Computed properties of Hg2ZnO3 (Cmc21)

The starting structure is a calculated one from the Alexandria database (agm003432735).

Method
We optimised the atoms and lattice with plane-wave r2SCAN in our DFT code, keeping the symmetry. We then ran the hybrid HISS (our DFT code) on the result. For comparison we relaxed it with PBEsol (our DFT code) and the machine-learned potential MACE-MPA-0+D3(BJ).

Computing times, on virtual CPUs of a shared AMD EPYC server
Method | k-points | One run
r2SCAN (our DFT code) | 5×5×5 | 79 s on 1 CPU
r2SCAN (VASP) | 5×5×5 | not given
PBEsol (our DFT code) | 5×5×5 | 48 s on 1 CPU
r2SCAN+D3(BJ) (our DFT code) | 5×5×5 | 45 s on 1 CPU
HISS (our DFT code) | 3×3×3 | 1.7 min on 1 CPU
MACE-MPA-0+D3(BJ) | n/a | under 1 s on 1 CPU
One run is the wall time to compute the 12-atom cell from scratch, at fixed geometry with those k-points, plus any analysis of its bands, orbitals and charges, which differs between methods.

Spin-orbit coupling is left out of the properties listed below, though the crystal holds Hg. HISS is a doubly range-separated hybrid on PBE, with exact exchange only at middle range.

Properties
Property | r2SCAN | HISS | PBEsol | MACE-MPA-0+D3(BJ)
Band gap (eV) | 0.00 | 0.70 | 0.00 | n/a
Formation energy (eV/atom) | −0.698 | n/a | −0.636 | −0.755
Volume per atom (Å³) | 15.37 | n/a | 15.23 | 15.93
Bulk modulus (GPa) | n/a | n/a | 106 | 105
Shear modulus (GPa) | n/a | n/a | 11 | 16
Debye temperature from elasticity (K) | n/a | n/a | 146 | 180
Highest TO phonon at Γ (cm⁻¹) | n/a | n/a | 508 | 501

It has no band gap in r2SCAN.

Stability
At 0 K, PBEsol finds no imaginary vibration at the zone centre.

Structure
The crystal is orthorhombic, Cmc21 (No. 36), with a = 10.631 Å, b = 6.261 Å, c = 5.544 Å. Its sites are O 4a (0, 0.626, 0.135), 8b (0.1503, 0.183, 0.081); Zn 4a (0, 0.657, 0.489); Hg 8b (0.3391, 0.333, 0.005). Zn has 4 O at 1.95 to 1.97 Å; Hg has 4 O at 2.23 to 2.35 Å.